Computed properties of Pt4GeSi (Pmc21)

Pt4GeSi was derived from Ni4GeSi (Pmc21; itself made from Ni2Si by substitution) by replacing Ni by Pt.

Method
VASP relaxed the cell in PBEsol, with PBE PAW potentials (Si, Ge_d, Pt), a 500 eV cutoff, Gaussian smearing of 0.1 eV. A copy was also relaxed with the machine-learned potential SevenNet-l3i5.

Computing times, on virtual CPUs of a shared Intel Xeon server
Method | k-points | One run
PBEsol (VASP) | 8×5×6 | 3.4 min on 2 CPUs
r2SCAN (VASP) | 8×5×6 | 5.6 min on 8 CPUs
SevenNet-l3i5 | n/a | under 1 s on 1 CPU
One run is the wall time to compute the 12-atom cell from scratch, at fixed geometry with those k-points, plus any analysis of its bands, orbitals and charges, which differs between methods.

The cell's proportions changed by 38% as it relaxed. The density of states is a broadened average over interpolated bands, and can be 20% or more from the value at the Fermi level itself.

Structure
The crystal is orthorhombic (Pmc21). Its primitive cell in extended XYZ format, in Å:
12
Lattice="0 0 3.553 7.7393 0 0 0 6.5185 0" pbc="T T T"
Si 2.813 4.873 1.776
Si 4.927 1.613 1.776
Pt 0.768 3.541 1.776
Pt 3.038 3.048 0
Pt 6.971 0.282 1.776
Pt 4.701 6.307 0
Pt 4.983 4.027 1.776
Pt 6.452 2.443 0
Pt 2.756 0.768 1.776
Pt 1.287 5.702 0
Ge 1.005 1.625 0
Ge 6.734 4.884 0

Properties
Method | Formation energy (eV/atom) | Volume per atom (Å³) | Bulk modulus (GPa) | Density of states within 0.4 eV of E_F (states/eV per atom)
PBEsol | −0.510 | 14.94 | n/a | 0.21
SevenNet-l3i5 | −0.496 | 15.52 | 165 | n/a

It has no band gap in PBEsol.

Stability
At 0 K, SevenNet-l3i5 finds no imaginary vibration in a supercell of 48 atoms.